Relaxed structures: TaS2

In TaS2, one S atom in 16 (site 1 of 2) was replaced by O, F or Bi. All runs used one cell of 24 atoms, in which the atoms and the lattice relaxed.

O substituting for S (site 1 of 2) in TaS2 (R-3m), 1 in 16, relaxed in r2SCAN+D3(BJ):
{"group": "R3m", "cell": {"a": 6.676, "c": 35.998}, "sites": [["O", "3a", 0, 0, 0.2749], ["S", "3a", 0, 0, 0.1269], ["S", "3a", 0, 0, 0.7087], ["S", "3a", 0, 0, 0.8764], ["S", "9b", 0.1667, 0.3334, 0.4603], ["S", "9b", 0.1668, 0.3336, 0.042], ["S", "9b", 0.167, 0.3341, 0.207], ["S", "9b", 0.1677, 0.3353, 0.6261], ["Ta", "3a", 0, 0, 0.4179], ["Ta", "3a", 0, 0, 0.5836], ["Ta", "9b", 0.1667, 0.3334, 0.7512], ["Ta", "9b", 0.1704, 0.3408, 0.9172]]}

O substituting for S (site 1 of 2) in TaS2 (R-3m), 1 in 16, relaxed in rVV10:
{"group": "R3m", "cell": {"a": 6.759, "c": 36.158}, "sites": [["O", "3a", 0, 0, 0.2753], ["S", "3a", 0, 0, 0.1273], ["S", "3a", 0, 0, 0.7082], ["S", "3a", 0, 0, 0.876], ["S", "9b", 0.1667, 0.3334, 0.4608], ["S", "9b", 0.1668, 0.3336, 0.0415], ["S", "9b", 0.1671, 0.3342, 0.2066], ["S", "9b", 0.1676, 0.3352, 0.6267], ["Ta", "3a", 0, 0, 0.4179], ["Ta", "3a", 0, 0, 0.5836], ["Ta", "9b", 0.1668, 0.3335, 0.7511], ["Ta", "9b", 0.1702, 0.3405, 0.9172]]}

O substituting for S (site 1 of 2) in TaS2 (R-3m), 1 in 16, relaxed in HSE06+D3(BJ):
{"group": "R3m", "cell": {"a": 6.566, "c": 34.647}, "sites": [["O", "3a", 0, 0, 0.7235], ["S", "3a", 0, 0, 0.1257], ["S", "3a", 0, 0, 0.2931], ["S", "3a", 0, 0, 0.8709], ["S", "9b", 0.0003, 0.5002, 0.2931], ["S", "9b", 0.0019, 0.5009, 0.7054], ["S", "9b", 0.1667, 0.3334, 0.4619], ["S", "9b", 0.1667, 0.3334, 0.2041], ["Ta", "3a", 0, 0, 0.4168], ["Ta", "3a", 0, 0, 0.5819], ["Ta", "9b", 0.0003, 0.5002, 0.582], ["Ta", "9b", 0.0074, 0.5037, 0.4163]]}

F substituting for S (site 1 of 2) in TaS2 (R-3m), 1 in 16, relaxed in r2SCAN+D3(BJ):
{"group": "R3m", "cell": {"a": 6.712, "c": 35.907}, "sites": [["F", "3a", 0, 0, 0.7266], ["S", "3a", 0, 0, 0.1308], ["S", "3a", 0, 0, 0.2907], ["S", "3a", 0, 0, 0.8728], ["S", "9b", 0.1669, 0.3339, 0.6242], ["S", "9b", 0.1672, 0.3344, 0.2062], ["S", "9b", 0.1675, 0.3351, 0.4573], ["S", "9b", 0.169, 0.338, 0.0397], ["Ta", "3a", 0, 0, 0.4173], ["Ta", "3a", 0, 0, 0.5822], ["Ta", "9b", 0.167, 0.334, 0.915], ["Ta", "9b", 0.1865, 0.3729, 0.7508]]}

F substituting for S (site 1 of 2) in TaS2 (R-3m), 1 in 16, relaxed in rVV10:
{"group": "R3m", "cell": {"a": 6.794, "c": 36.086}, "sites": [["F", "3a", 0, 0, 0.726], ["S", "3a", 0, 0, 0.1312], ["S", "3a", 0, 0, 0.2912], ["S", "3a", 0, 0, 0.8724], ["S", "9b", 0.167, 0.334, 0.6247], ["S", "9b", 0.1673, 0.3347, 0.2058], ["S", "9b", 0.1678, 0.3356, 0.4577], ["S", "9b", 0.169, 0.338, 0.0392], ["Ta", "3a", 0, 0, 0.4174], ["Ta", "3a", 0, 0, 0.5824], ["Ta", "9b", 0.167, 0.334, 0.915], ["Ta", "9b", 0.1863, 0.3726, 0.7507]]}

F substituting for S (site 1 of 2) in TaS2 (R-3m), 1 in 16, relaxed in HSE06+D3(BJ):
{"group": "R3m", "cell": {"a": 6.608, "c": 34.593}, "sites": [["F", "3a", 0, 0, 0.2748], ["S", "3a", 0, 0, 0.1294], ["S", "3a", 0, 0, 0.7077], ["S", "3a", 0, 0, 0.8673], ["S", "9b", 0.0009, 0.5004, 0.7073], ["S", "9b", 0.0016, 0.5008, 0.1293], ["S", "9b", 0.0019, 0.501, 0.8739], ["S", "9b", 0.0048, 0.5024, 0.2953], ["Ta", "3a", 0, 0, 0.4177], ["Ta", "3a", 0, 0, 0.5826], ["Ta", "9b", 0.0008, 0.5004, 0.4186], ["Ta", "9b", 0.0384, 0.5192, 0.5824]]}

Bi substituting for S (site 1 of 2) in TaS2 (R-3m), 1 in 16, relaxed in r2SCAN+D3(BJ):
{"group": "R3m", "cell": {"a": 6.726, "c": 36.958}, "sites": [["Bi", "3a", 0, 0, 0.3038], ["S", "3a", 0, 0, 0.1271], ["S", "3a", 0, 0, 0.7114], ["S", "3a", 0, 0, 0.8711], ["S", "9b", 0.0005, 0.5003, 0.8719], ["S", "9b", 0.003, 0.5015, 0.2873], ["S", "9b", 0.1671, 0.3341, 0.045], ["S", "9b", 0.1672, 0.3345, 0.4605], ["Ta", "3a", 0, 0, 0.42], ["Ta", "3a", 0, 0, 0.5796], ["Ta", "9b", 0.0081, 0.5041, 0.5784], ["Ta", "9b", 0.1669, 0.3337, 0.7526]]}

Bi substituting for S (site 1 of 2) in TaS2 (R-3m), 1 in 16, relaxed in rVV10:
{"group": "R3m", "cell": {"a": 6.806, "c": 37.257}, "sites": [["Bi", "3a", 0, 0, 0.6953], ["S", "3a", 0, 0, 0.1296], ["S", "3a", 0, 0, 0.2889], ["S", "3a", 0, 0, 0.8724], ["S", "9b", 0.0008, 0.5004, 0.2886], ["S", "9b", 0.0013, 0.5006, 0.8724], ["S", "9b", 0.167, 0.3339, 0.462], ["S", "9b", 0.1681, 0.3363, 0.0457], ["Ta", "3a", 0, 0, 0.4205], ["Ta", "3a", 0, 0, 0.5798], ["Ta", "9b", 0.0004, 0.5002, 0.5807], ["Ta", "9b", 0.1709, 0.3419, 0.7552]]}

Bi substituting for S (site 1 of 2) in TaS2 (R-3m), 1 in 16, relaxed in HSE06+D3(BJ):
{"group": "R3m", "cell": {"a": 6.584, "c": 35.612}, "sites": [["Bi", "3a", 0, 0, 0.6937], ["S", "3a", 0, 0, 0.1314], ["S", "3a", 0, 0, 0.2907], ["S", "3a", 0, 0, 0.8705], ["S", "9b", 0.0003, 0.5001, 0.1304], ["S", "9b", 0.001, 0.5005, 0.2905], ["S", "9b", 0.0016, 0.5008, 0.8707], ["S", "9b", 0.1679, 0.3358, 0.0436], ["Ta", "3a", 0, 0, 0.4203], ["Ta", "3a", 0, 0, 0.5798], ["Ta", "9b", 0.0011, 0.5006, 0.5807], ["Ta", "9b", 0.1719, 0.3438, 0.7552]]}
